YNbSi (I4/mmm)

The starting structure is a calculated one from the Alexandria database (agm002317890).

Our DFT code relaxed the cell in r2SCAN, with our DFT code's soft PAW datasets, plane waves to 500 eV, Gaussian smearing of 0.1 eV. That geometry also served for the hybrid HSE06 (our DFT code). A copy was also relaxed with PBEsol (our DFT code) and the machine-learned potential PET-OMat-S.

Computing times, on virtual CPUs of a shared AMD EPYC server
Method | k-points | One run
r2SCAN (our DFT code) | 10×10×10 | 44 s on 1 CPU
r2SCAN (VASP) | 10×10×10 | not given
PBEsol (our DFT code) | 10×10×10 | 35 s on 1 CPU
r2SCAN (our DFT code, second run) | 10×10×10 | 27 s on 1 CPU
HSE06 (our DFT code) | 10×10×10 | 45 s on 12 CPUs
HISS (our DFT code) | 10×10×10 | 68 s on 12 CPUs
PET-OMat-S | n/a | under 1 s on 1 CPU
PBEsol+DMFT (w2dynamics) | 10×10×10 | not given
One run is the wall time to compute the 6-atom cell from scratch, at fixed geometry with those k-points, plus any analysis of its bands, orbitals and charges, which differs between methods. DMFT's k-points and times are for primitive cells, which can have fewer atoms, and one run covers its bands and all the iterations of its loop.

HSE06 tends to make a metal's bands too wide and its moments too large, so a GGA is often nearer to measurement. The density of states is a broadened average over interpolated bands, and can be 20% or more from the value at the Fermi level itself.

Tetragonal, I4/mmm (No. 139), with a = 3.991 Å, c = 15.618 Å
Si 4e (0, 0, 0.3774)
Y 4e (0, 0, 0.1746)
Nb 4c (0, 1/2, 0)

At 0 K, PBEsol finds almost no stiffness against one strain.

Formation energy (eV/atom): r2SCAN gives −0.674, PBEsol gives −0.663, PET-OMat-S gives −0.632
Volume per atom (Å³): r2SCAN gives 20.73, PBEsol gives 20.04, PET-OMat-S gives 20.75
Bulk modulus (GPa): PET-OMat-S gives 102
Density of states at E_F (states/eV per atom): r2SCAN gives 1.03, HSE06 gives 0.82, PBEsol gives 1.12
Highest phonon at Γ (cm⁻¹): PBEsol gives 300, PET-OMat-S gives 294

It has no band gap in r2SCAN, and the states at the Fermi level are mainly Y d and Nb d. It has none in HSE06 or HISS either. Dynamical mean-field theory (PBEsol+DMFT in w2dynamics; U = 3 eV and J = 0.48 eV on Nb d) describes the paramagnet at 600 K. Such results depend on U and J. The paramagnet is a Fermi liquid. It has a mass enhancement of 1.0 and no large unscreened d moment.